Relaxed structures: Co3Pd

The amount of Pt in Co3Pd was varied, by putting it in place of one Pd atom in cells of 36 and 16 atoms. In each cell the atoms and the lattice relaxed.

Pt substituting for Pd in Co3Pd (P-6m2), 11.1% Pt, spin-polarized, relaxed in PBEsol (VASP):
{"group": "P-6m2", "cell": {"a": 7.701, "c": 8.144}, "sites": [["Co", "1b", 0, 0, 0.5], ["Co", "1d", "1/3", "2/3", 0.5], ["Co", "1f", "2/3", "1/3", 0.5], ["Co", "6m", 0.3331, 0.0001, 0.5], ["Co", "6n", 0.1111, 0.2222, 0.2649], ["Co", "6n", 0.1112, 0.5556, 0.2658], ["Co", "6n", 0.445, 0.2225, 0.266], ["Pd", "1c", "1/3", "2/3", 0], ["Pd", "1e", "2/3", "1/3", 0], ["Pd", "6l", 0.3341, 0.0001, 0], ["Pt", "1a", 0, 0, 0]]}

Pt substituting for Pd in Co3Pd (P-6m2), 25% Pt, spin-polarized, relaxed in PBEsol (VASP):
{"group": "P-6m2", "cell": {"a": 5.144, "c": 8.138}, "sites": [["Co", "1b", 0, 0, 0.5], ["Co", "2i", "2/3", "1/3", 0.2673], ["Co", "3k", 0.0004, 0.5002, 0.5], ["Co", "6n", 0.1668, 0.3336, 0.2651], ["Pd", "3j", 0.5, 0.0001, 0], ["Pt", "1a", 0, 0, 0]]}
